Relaxed structures: Pd5AuAg2

One point defect at a time was put into Pd5AuAg2: Au-on-Pd antisite (site 1 of 3); Ag vacancy. The perfect cell has 32 atoms. Its lattice was held, and the atoms relaxed.

Pd5AuAg2 (Pbam), relaxed in r2SCAN:
{"group": "Pbam", "cell": {"a": 5.618, "b": 11.237, "c": 3.993}, "sites": [["Ag", "4h", 0.2498, 0.6261, 0.5], ["Au", "2c", 0, 0.5, 0], ["Pd", "2a", 0, 0, 0], ["Pd", "4g", 0.0035, 0.2494, 0], ["Pd", "4h", 0.2457, 0.8739, 0.5]]}

Pd5AuAg2 (Pbam), relaxed in PBEsol:
{"group": "Pbam", "cell": {"a": 5.565, "b": 11.132, "c": 3.953}, "sites": [["Ag", "4h", 0.2497, 0.6258, 0.5], ["Au", "2c", 0, 0.5, 0], ["Pd", "2a", 0, 0, 0], ["Pd", "4g", 0.0032, 0.2492, 0], ["Pd", "4h", 0.2459, 0.8737, 0.5]]}

A neutral Au-on-Pd antisite (site 1 of 3) in Pd5AuAg2 (Pbam), 32-atom cell, relaxed in r2SCAN:
{"group": "C2/m", "cell": {"a": 11.235, "b": 7.986, "c": 11.237, "beta": 90.0}, "sites": [["Ag", "8j", 0.1252, 0.2511, 0.1271], ["Ag", "8j", 0.1252, 0.2501, 0.6259], ["Au", "2a", 0, 0, 0], ["Au", "2c", 0, 0, 0.5], ["Au", "2d", 0, 0.5, 0.5], ["Au", "4i", 0.2483, 0.5, 0.9999], ["Pd", "2b", 0, 0.5, 0], ["Pd", "4i", 0.0011, 0.5, 0.2498], ["Pd", "4i", 0.0013, 0, 0.2508], ["Pd", "4i", 0.2488, 0, 0.7489], ["Pd", "4i", 0.2489, 0.5, 0.7487], ["Pd", "4i", 0.2499, 0, 0.5], ["Pd", "8j", 0.1239, 0.2509, 0.8731], ["Pd", "8j", 0.1269, 0.2502, 0.3744]]}

A neutral Au-on-Pd antisite (site 1 of 3) in Pd5AuAg2 (Pbam), 32-atom cell, relaxed in PBEsol:
{"group": "C2/m", "cell": {"a": 11.131, "b": 7.907, "c": 11.132, "beta": 90.0}, "sites": [["Ag", "8j", 0.1251, 0.2502, 0.6256], ["Ag", "8j", 0.1252, 0.2509, 0.1267], ["Au", "2a", 0, 0, 0], ["Au", "2c", 0, 0, 0.5], ["Au", "2d", 0, 0.5, 0.5], ["Au", "4i", 0.2484, 0.5, 0.9999], ["Pd", "2b", 0, 0.5, 0], ["Pd", "4i", 0.0011, 0, 0.2508], ["Pd", "4i", 0.0011, 0.5, 0.2496], ["Pd", "4i", 0.2488, 0, 0.7487], ["Pd", "4i", 0.249, 0.5, 0.7486], ["Pd", "4i", 0.2498, 0, 0.5], ["Pd", "8j", 0.124, 0.251, 0.8728], ["Pd", "8j", 0.1269, 0.2503, 0.3741]]}

A neutral Ag vacancy in Pd5AuAg2 (Pbam), 32-atom cell, relaxed in r2SCAN:
31
Lattice="-5.6177 0 -3.9929 5.6177 0 -3.9929 0 -11.2367 0" pbc="T T T"
Pd -0.03 -2.824 -7.962
Pd -0.006 -0.009 -7.978
Au 0.044 -5.575 -7.929
Pd -1.385 -9.818 -5.989
Ag 1.407 -9.825 -5.989
Ag -1.393 -7.019 -5.989
Pd 1.459 -6.996 -5.989
Pd -1.422 -4.194 -5.989
Pd 1.362 -1.497 -5.989
Ag -1.433 -1.43 -5.989
Pd -5.582 -8.416 -3.986
Pd -2.775 -8.412 -3.986
Pd 0.035 -8.416 -4
Pd 2.842 -8.412 -3.999
Pd -2.803 -5.596 -3.966
Au 0.044 -5.575 -4.05
Pd 2.815 -5.596 -4.02
Pd -2.873 -2.852 -3.953
Pd 2.745 -2.852 -4.032
Pd -0.03 -2.824 -4.016
Au -2.819 -0.015 -3.984
Pd -0.006 -0.009 -4.001
Au 2.799 -0.015 -4.002
Pd -1.374 -9.816 -1.996
Ag 1.408 -9.818 -1.996
Ag -1.366 -7.012 -1.996
Pd 1.444 -7.016 -1.996
Pd -1.473 -4.204 -1.996
Ag 1.39 -4.206 -1.996
Ag -1.412 -1.429 -1.996
Pd 1.369 -1.433 -1.996

A neutral Ag vacancy in Pd5AuAg2 (Pbam), 32-atom cell, relaxed in PBEsol:
31
Lattice="-5.5654 0 -3.9535 5.5654 0 -3.9535 0 -11.1316 0" pbc="T T T"
Au 0.041 -5.524 -7.854
Pd -0.023 -2.795 -7.884
Pd -0.005 -0.009 -7.9
Pd -1.374 -9.723 -5.93
Ag 1.393 -9.736 -5.93
Ag -1.382 -6.95 -5.93
Pd 1.439 -6.934 -5.93
Pd -1.404 -4.153 -5.93
Pd 1.355 -1.483 -5.93
Ag -1.416 -1.414 -5.93
Pd 0.029 -8.34 -3.959
Pd 2.81 -8.331 -3.959
Au 0.041 -5.524 -4.007
Pd 2.787 -5.544 -3.98
Pd -0.023 -2.795 -3.976
Pd 2.727 -2.826 -3.99
Pd -0.005 -0.009 -3.961
Au 2.774 -0.014 -3.961
Pd -5.536 -8.34 -3.948
Pd -2.755 -8.331 -3.947
Pd -2.778 -5.544 -3.927
Pd -2.838 -2.826 -3.917
Au -2.792 -0.014 -3.946
Pd -1.364 -9.722 -1.977
Ag 1.394 -9.729 -1.977
Pd 1.425 -6.953 -1.977
Ag -1.358 -6.944 -1.977
Pd -1.455 -4.163 -1.977
Ag 1.379 -4.169 -1.977
Ag -1.398 -1.414 -1.977
Pd 1.36 -1.422 -1.977
